CaSc2Zn9 (C2/m)

The starting structure is a calculated one from the Alexandria database (agm005928332).

r2SCAN: meta-GGA DFT (our DFT code), gave the structure
HSE06: hybrid DFT (our DFT code), at the r2SCAN geometry
PBEsol: plane-wave DFT (our DFT code), relaxed for itself
MACE-MPA-0: machine-learned potential, relaxed for itself

Computing times, on virtual CPUs of a shared AMD EPYC server
Method | k-points | One run
r2SCAN (our DFT code) | 8×8×4 | 2.8 min on 1 CPU
r2SCAN (VASP) | 8×8×4 | not given
PBEsol (our DFT code) | 8×8×4 | 71 s on 1 CPU
r2SCAN+D3(BJ) (our DFT code) | 8×8×4 | 2.1 min on 1 CPU
HSE06 (our DFT code) | 8×8×4 | 4.9 min on 8 CPUs
HISS (our DFT code) | 8×8×4 | 5.4 min on 8 CPUs
MACE-MPA-0 | n/a | under 1 s on 1 CPU
One run is the wall time to compute the 12-atom cell from scratch, at fixed geometry with those k-points, plus any analysis of its bands, orbitals and charges, which differs between methods.

The relaxed crystal lies within 0.1 Å of the higher symmetry R-3m. In a test of crystals so near a higher symmetry, about one in twenty had stopped over 1 meV per atom short of its minimum. HSE06 tends to make a metal's bands too wide and its moments too large, so a GGA is often nearer to measurement. The density of states is a broadened average over interpolated bands, and can be 20% or more from the value at the Fermi level itself.

Property | r2SCAN | HSE06 | PBEsol | MACE-MPA-0
Formation energy (eV/atom) | −0.338 | n/a | −0.311 | −0.294
Volume per atom (Å³) | 16.74 | n/a | 16.41 | 17.13
Bulk modulus (GPa) | n/a | n/a | 83 | 70
Density of states within 0.4 eV of E_F (states/eV per atom) | 0.52 | 0.41 | 0.58 | n/a
Shear modulus (GPa) | n/a | n/a | 49 | 38
Debye temperature from elasticity (K) | n/a | n/a | 370 | 329
Highest phonon at Γ (cm⁻¹) | n/a | n/a | 254 | 193

It has no band gap in r2SCAN, and the states at the Fermi level are mainly Sc d and Zn p. It has none in HSE06 or HISS either.

At 0 K, PBEsol finds no imaginary vibration at the zone centre.

data_CaSc2Zn9
_symmetry_space_group_name_H-M 'C2/m'
_symmetry_Int_Tables_number 12
_cell_length_a 9.13
_cell_length_b 5.271
_cell_length_c 8.893
_cell_angle_alpha 90
_cell_angle_beta 110.14
_cell_angle_gamma 90
loop_
_atom_site_label
_atom_site_fract_x
_atom_site_fract_y
_atom_site_fract_z
Ca1 0 0 0
Sc1 0.1455 0 0.4361
Zn1 0 0.5 0.5
Zn2 0.3354 0 0.0051
Zn3 0.3331 0.2553 0.2549
Zn4 0.5887 0 0.2552